Relaxed structures: Y5Si3

In Y5Si3, one Si atom in 12 was replaced by Ni, Zn or Bi. All runs used one cell of 32 atoms, in which the atoms and the lattice relaxed.

Y5Si3 (P63/mcm), relaxed in HSE12:
{"group": "P6_3/mcm", "cell": {"a": 8.431, "c": 6.378}, "sites": [["Si", "6g", 0, 0.3944, 0.75], ["Y", "4d", "1/3", "2/3", 0], ["Y", "6g", 0, 0.2429, 0.25]]}

Ni substituting for Si in Y5Si3 (P63/mcm), 1 in 12, relaxed in r2SCAN:
{"group": "Amm2", "cell": {"a": 12.817, "b": 14.695, "c": 8.394}, "sites": [["Ni", "2b", 0.5, 0, 0.5996], ["Si", "2a", 0, 0, 0.6047], ["Si", "4c", 0.2546, 0, 0.3959], ["Si", "4d", 0, 0.1965, 0.197], ["Si", "4e", 0.5, 0.1951, 0.1962], ["Si", "8f", 0.2474, 0.1973, 0.8036], ["Y", "2a", 0, 0, 0.2424], ["Y", "2b", 0.5, 0, 0.262], ["Y", "4c", 0.2474, 0, 0.7511], ["Y", "4d", 0, 0.1223, 0.8773], ["Y", "4e", 0.5, 0.1195, 0.8715], ["Y", "8f", 0.1244, 0.1667, 0.499], ["Y", "8f", 0.2504, 0.1217, 0.1214], ["Y", "8f", 0.3747, 0.1687, 0.5043]]}

Ni substituting for Si in Y5Si3 (P63/mcm), 1 in 12, relaxed in PBEsol:
{"group": "Amm2", "cell": {"a": 12.575, "b": 14.546, "c": 8.317}, "sites": [["Ni", "2b", 0.5, 0, 0.599], ["Si", "2a", 0, 0, 0.604], ["Si", "4c", 0.2532, 0, 0.3964], ["Si", "4d", 0, 0.197, 0.1975], ["Si", "4e", 0.5, 0.1959, 0.1967], ["Si", "8f", 0.2479, 0.1978, 0.8033], ["Y", "2a", 0, 0, 0.2424], ["Y", "2b", 0.5, 0, 0.2587], ["Y", "4c", 0.247, 0, 0.7517], ["Y", "4d", 0, 0.1223, 0.8772], ["Y", "4e", 0.5, 0.1199, 0.8722], ["Y", "8f", 0.1247, 0.1669, 0.4993], ["Y", "8f", 0.2507, 0.1218, 0.1215], ["Y", "8f", 0.3745, 0.168, 0.504]]}

Ni substituting for Si in Y5Si3 (P63/mcm), 1 in 12, relaxed in HSE06:
{"group": "Amm2", "cell": {"a": 12.79, "b": 14.691, "c": 8.365}, "sites": [["Ni", "2b", 0.5, 0, 0.5979], ["Si", "2a", 0, 0, 0.6044], ["Si", "4c", 0.2546, 0, 0.3969], ["Si", "4d", 0, 0.1967, 0.1975], ["Si", "4e", 0.5, 0.1952, 0.1969], ["Si", "8f", 0.247, 0.1977, 0.803], ["Y", "2a", 0, 0, 0.242], ["Y", "2b", 0.5, 0, 0.265], ["Y", "4c", 0.2464, 0, 0.751], ["Y", "4d", 0, 0.1221, 0.8775], ["Y", "4e", 0.5, 0.1194, 0.872], ["Y", "8f", 0.124, 0.1667, 0.499], ["Y", "8f", 0.2501, 0.121, 0.1208], ["Y", "8f", 0.3743, 0.1701, 0.504]]}

Ni substituting for Si in Y5Si3 (P63/mcm), 1 in 12, relaxed in HSE12:
{"group": "Amm2", "cell": {"a": 12.795, "b": 14.685, "c": 8.354}, "sites": [["Ni", "2b", 0.5, 0, 0.5979], ["Si", "2a", 0, 0, 0.6042], ["Si", "4c", 0.2544, 0, 0.3969], ["Si", "4d", 0, 0.1967, 0.1972], ["Si", "4e", 0.5, 0.195, 0.1971], ["Si", "8f", 0.2468, 0.1977, 0.8028], ["Y", "2a", 0, 0, 0.2415], ["Y", "2b", 0.5, 0, 0.2678], ["Y", "4c", 0.2463, 0, 0.7509], ["Y", "4d", 0, 0.1221, 0.8774], ["Y", "4e", 0.5, 0.1189, 0.8717], ["Y", "8f", 0.1236, 0.1666, 0.4988], ["Y", "8f", 0.25, 0.1208, 0.1207], ["Y", "8f", 0.3742, 0.1704, 0.5042]]}

Zn substituting for Si in Y5Si3 (P63/mcm), 1 in 12, relaxed in r2SCAN:
{"group": "Amm2", "cell": {"a": 12.864, "b": 14.664, "c": 8.455}, "sites": [["Si", "2a", 0, 0, 0.6058], ["Si", "4c", 0.2513, 0, 0.3951], ["Si", "4d", 0, 0.1968, 0.1972], ["Si", "4e", 0.5, 0.1975, 0.1969], ["Si", "8f", 0.2484, 0.1971, 0.8036], ["Y", "2a", 0, 0, 0.2431], ["Y", "2b", 0.5, 0, 0.242], ["Y", "4c", 0.2465, 0, 0.7565], ["Y", "4d", 0, 0.1221, 0.8782], ["Y", "4e", 0.5, 0.1215, 0.8778], ["Y", "8f", 0.1242, 0.1666, 0.4997], ["Y", "8f", 0.2485, 0.1221, 0.1222], ["Y", "8f", 0.3745, 0.1672, 0.5012], ["Zn", "2b", 0.5, 0, 0.5991]]}

Zn substituting for Si in Y5Si3 (P63/mcm), 1 in 12, relaxed in PBEsol:
{"group": "Amm2", "cell": {"a": 12.619, "b": 14.54, "c": 8.369}, "sites": [["Si", "2a", 0, 0, 0.6049], ["Si", "4c", 0.2515, 0, 0.3955], ["Si", "4d", 0, 0.197, 0.1974], ["Si", "4e", 0.5, 0.1978, 0.1981], ["Si", "8f", 0.2486, 0.1973, 0.8031], ["Y", "2a", 0, 0, 0.2432], ["Y", "2b", 0.5, 0, 0.2424], ["Y", "4c", 0.2457, 0, 0.7554], ["Y", "4d", 0, 0.1223, 0.8777], ["Y", "4e", 0.5, 0.1222, 0.8791], ["Y", "8f", 0.1245, "1/6", 0.4996], ["Y", "8f", 0.2486, 0.1221, 0.1221], ["Y", "8f", 0.374, 0.1682, 0.5011], ["Zn", "2b", 0.5, 0, 0.5995]]}

Zn substituting for Si in Y5Si3 (P63/mcm), 1 in 12, relaxed in HSE06:
{"group": "Amm2", "cell": {"a": 12.848, "b": 14.63, "c": 8.443}, "sites": [["Si", "2a", 0, 0, 0.6049], ["Si", "4c", 0.2506, 0, 0.3959], ["Si", "4d", 0, 0.1973, 0.1977], ["Si", "4e", 0.5, 0.198, 0.1972], ["Si", "8f", 0.2482, 0.1976, 0.8033], ["Y", "2a", 0, 0, 0.2425], ["Y", "2b", 0.5, 0, 0.2399], ["Y", "4c", 0.2469, 0, 0.7579], ["Y", "4d", 0, 0.1218, 0.8785], ["Y", "4e", 0.5, 0.121, 0.878], ["Y", "8f", 0.1239, 0.1664, 0.4998], ["Y", "8f", 0.2485, 0.1217, 0.1221], ["Y", "8f", 0.3745, 0.167, 0.5009], ["Zn", "2b", 0.5, 0, 0.598]]}

Zn substituting for Si in Y5Si3 (P63/mcm), 1 in 12, relaxed in HSE12:
{"group": "Amm2", "cell": {"a": 12.85, "b": 14.616, "c": 8.439}, "sites": [["Si", "2b", 0.5, 0, 0.6048], ["Si", "4c", 0.2499, 0, 0.3959], ["Si", "4d", 0, 0.198, 0.197], ["Si", "4e", 0.5, 0.1973, 0.1978], ["Si", "8f", 0.252, 0.1977, 0.8033], ["Y", "2a", 0, 0, 0.2396], ["Y", "2b", 0.5, 0, 0.2423], ["Y", "4c", 0.2527, 0, 0.7584], ["Y", "4d", 0, 0.1207, 0.8774], ["Y", "4e", 0.5, 0.1217, 0.8787], ["Y", "8f", 0.1254, 0.1665, 0.5009], ["Y", "8f", 0.2515, 0.1216, 0.1221], ["Y", "8f", 0.3763, 0.1663, 0.4999], ["Zn", "2a", 0, 0, 0.598]]}

Bi substituting for Si in Y5Si3 (P63/mcm), 1 in 12, relaxed in r2SCAN:
{"group": "Amm2", "cell": {"a": 12.803, "b": 14.763, "c": 8.502}, "sites": [["Bi", "2b", 0.5, 0, 0.6055], ["Si", "2a", 0, 0, 0.6087], ["Si", "4c", 0.2511, 0, 0.3929], ["Si", "4d", 0, 0.1963, 0.1964], ["Si", "4e", 0.5, 0.1972, 0.1989], ["Si", "8f", 0.2481, 0.1959, 0.8027], ["Y", "2a", 0, 0, 0.2442], ["Y", "2b", 0.5, 0, 0.233], ["Y", "4c", 0.246, 0, 0.7568], ["Y", "4d", 0, 0.1226, 0.8783], ["Y", "4e", 0.5, 0.1266, 0.8867], ["Y", "8f", 0.1245, 0.1651, 0.5007], ["Y", "8f", 0.2474, 0.1218, 0.1227], ["Y", "8f", 0.3718, 0.1741, 0.4961]]}

Bi substituting for Si in Y5Si3 (P63/mcm), 1 in 12, relaxed in PBEsol:
{"group": "Amm2", "cell": {"a": 12.581, "b": 14.62, "c": 8.419}, "sites": [["Bi", "2b", 0.5, 0, 0.6039], ["Si", "2a", 0, 0, 0.6078], ["Si", "4c", 0.2521, 0, 0.3944], ["Si", "4d", 0, 0.197, 0.1969], ["Si", "4e", 0.5, 0.1976, 0.1997], ["Si", "8f", 0.2476, 0.1963, 0.8021], ["Y", "2a", 0, 0, 0.2439], ["Y", "2b", 0.5, 0, 0.2325], ["Y", "4c", 0.2459, 0, 0.7572], ["Y", "4d", 0, 0.1226, 0.8784], ["Y", "4e", 0.5, 0.1265, 0.8866], ["Y", "8f", 0.1245, 0.1648, 0.5004], ["Y", "8f", 0.2476, 0.1217, 0.1227], ["Y", "8f", 0.3719, 0.1745, 0.4962]]}

Bi substituting for Si in Y5Si3 (P63/mcm), 1 in 12, relaxed in HSE06:
{"group": "Amm2", "cell": {"a": 12.767, "b": 14.727, "c": 8.48}, "sites": [["Bi", "2b", 0.5, 0, 0.6047], ["Si", "2a", 0, 0, 0.6079], ["Si", "4c", 0.2514, 0, 0.3937], ["Si", "4d", 0, 0.1967, 0.1968], ["Si", "4e", 0.5, 0.1976, 0.199], ["Si", "8f", 0.2481, 0.1963, 0.8024], ["Y", "2a", 0, 0, 0.2436], ["Y", "2b", 0.5, 0, 0.233], ["Y", "4c", 0.2462, 0, 0.7573], ["Y", "4d", 0, 0.1223, 0.8786], ["Y", "4e", 0.5, 0.1262, 0.8868], ["Y", "8f", 0.1245, 0.1649, 0.5008], ["Y", "8f", 0.2475, 0.1215, 0.1224], ["Y", "8f", 0.372, 0.174, 0.4961]]}

Bi substituting for Si in Y5Si3 (P63/mcm), 1 in 12, relaxed in HSE12:
{"group": "Amm2", "cell": {"a": 12.758, "b": 14.717, "c": 8.475}, "sites": [["Bi", "2b", 0.5, 0, 0.6049], ["Si", "2a", 0, 0, 0.6079], ["Si", "4c", 0.2514, 0, 0.3936], ["Si", "4d", 0, 0.1967, 0.1967], ["Si", "4e", 0.5, 0.1975, 0.1989], ["Si", "8f", 0.2482, 0.1963, 0.8024], ["Y", "2a", 0, 0, 0.2435], ["Y", "2b", 0.5, 0, 0.2331], ["Y", "4c", 0.2462, 0, 0.7574], ["Y", "4d", 0, 0.1223, 0.8787], ["Y", "4e", 0.5, 0.1262, 0.8868], ["Y", "8f", 0.1246, 0.1649, 0.5008], ["Y", "8f", 0.2475, 0.1215, 0.1223], ["Y", "8f", 0.372, 0.174, 0.4961]]}
